Ba3Ag2Bi4 (C2/m)

Ba3Ag2Bi4 was modelled from Ba3Ag2Sb4 (C2/m) by replacing Sb by Bi.

How was it computed?
PBEsol: plane-wave DFT (our DFT code), gave the structure
HSE06: hybrid DFT (our DFT code), relaxed for itself
PET-MAD-S 1.6: machine-learned potential, relaxed for itself
r2SCAN: meta-GGA DFT (our DFT code), relaxed for itself

Computing times, on virtual CPUs of a shared AMD EPYC server
Method | k-points | One run
PBEsol (our DFT code) | 7×7×3 | 80 s on 1 CPU
r2SCAN (our DFT code) | 7×7×3 | 78 s on 1 CPU
SCAN+rVV10 (VASP) | 7×7×3 | not given
HSE06 (our DFT code) | 7×7×3 | 79 s on 8 CPUs
HISS (our DFT code) | 7×7×3 | 70 s on 8 CPUs
PET-MAD-S 1.6 | n/a | 1 s on 1 CPU
One run is the wall time to compute the 9-atom cell from scratch, at fixed geometry with those k-points, plus any analysis of its bands, orbitals and charges, which differs between methods.

HSE06 tends to make a metal's bands too wide and its moments too large, so a GGA is often nearer to measurement. The density of states is a broadened average over interpolated bands, and can be 20% or more from the value at the Fermi level itself.

Where are the atoms?
data_Ba3Ag2Bi4
_symmetry_space_group_name_H-M 'C2/m'
_symmetry_Int_Tables_number 12
_cell_length_a 12.867
_cell_length_b 5.015
_cell_length_c 9.844
_cell_angle_alpha 90
_cell_angle_beta 104.69
_cell_angle_gamma 90
loop_
_atom_site_label
_atom_site_fract_x
_atom_site_fract_y
_atom_site_fract_z
Ag1 0.6243 0 0.2921
Bi1 0.0712 0 0.3806
Bi2 0.7076 0 0.0569
Ba1 0 0 0
Ba2 0.3466 0 0.3314

What does the calculation predict?
Property | PBEsol | HSE06 | PET-MAD-S 1.6 | r2SCAN
Formation energy (eV/atom) | −0.613 | −0.709 | −0.762 | −0.723
Volume per atom (Å³) | 34.14 | 35.90 | 35.74 | 35.94
Bulk modulus (GPa) | 35 | n/a | 34 | 33
Density of states at E_F (states/eV per atom) | 0.31 | 0.16 | n/a | 0.18
Shear modulus (GPa) | 15 | n/a | 14 | 14
Debye temperature from elasticity (K) | 142 | n/a | 138 | 137
Highest phonon at Γ (cm⁻¹) | 144 | 138 | 124 | 139

It has no band gap in PBEsol. It has none in HSE06 or HISS either. Local-orbital PBEsol in the program SIESTA has no result, as its relaxation didn't settle in 14 steps.

What is known of its stability?
At 0 K, PBEsol finds no imaginary vibration at the zone centre.